Computed properties of Fe2AgAl3 (P4/mmm)

The starting structure is a calculated one from the Alexandria database (agm005781013).

Structure relaxed by PBEsol in our DFT code. Relaxed separately: the hybrid HSE06 (our DFT code) and the machine-learned potential MACE-MPA-0.

Computing times, on virtual CPUs of a shared AMD EPYC server
Method | k-points | One run
PBEsol (our DFT code) | 13×13×4 | 38 s on 1 CPU
HSE06 (our DFT code) | 11×11×3 | 57 s on 6 CPUs
HSE03 (our DFT code) | 11×11×3 | 40 s on 6 CPUs
MACE-MPA-0 | n/a | under 1 s on 1 CPU
PBEsol+DMFT (w2dynamics) | 16×16×6 | not given
One run is the wall time to compute the 6-atom cell from scratch, at fixed geometry with those k-points, plus any analysis of its bands, orbitals and charges, which differs between methods. DMFT's k-points and times are for primitive cells, which can have fewer atoms, and one run covers its bands and all the iterations of its loop.

HSE06 tends to make a metal's bands too wide and its moments too large, so a GGA is often nearer to measurement. Bulk Fe2AgAl3 was computed with parallel spins. At its relaxed geometry under PBEsol, one antiparallel start ends within 15 meV per magnetic atom, so the true order is left open.

data_Fe2AgAl3
_symmetry_space_group_name_H-M 'P4/mmm'
_symmetry_Int_Tables_number 123
_cell_length_a 2.859
_cell_length_b 2.859
_cell_length_c 9.492
_cell_angle_alpha 90
_cell_angle_beta 90
_cell_angle_gamma 90
loop_
_atom_site_label
_atom_site_fract_x
_atom_site_fract_y
_atom_site_fract_z
Al1 0.5 0.5 0.5
Al2 0.5 0.5 0.2071
Fe1 0 0 0.3491
Ag1 0 0 0

Formation energy (eV/atom): PBEsol gives −0.293, HSE06 gives 0.069, MACE-MPA-0 gives −0.258
Spin moment per atom (μB): PBEsol gives 0.13, HSE06 gives 0.18
Volume per atom (Å³): PBEsol gives 12.93, HSE06 gives 13.21, MACE-MPA-0 gives 13.08
Bulk modulus (GPa): PBEsol gives 150, MACE-MPA-0 gives 133

It has no band gap in PBEsol, and the states at the Fermi level are mainly Fe d. It has none in HSE06 or HSE03 either. r2SCAN in the program GPAW has no result, as it didn't converge within the allowed steps. The force field EAM has no result, as it relaxes the crystal to another structure. Dynamical mean-field theory (PBEsol+DMFT in w2dynamics; U = 6.6 eV and J = 0.82 eV on Fe d) describes the paramagnet at 600 K. Such results depend on U and J. The paramagnet is a Fermi liquid. It has a mass enhancement of 1.5 and no large unscreened d moment.

At 0 K, PBEsol finds no imaginary vibration at the zone centre, though HSE06 finds it unstable, with imaginary vibration at the zone centre (down to 46i cm⁻¹).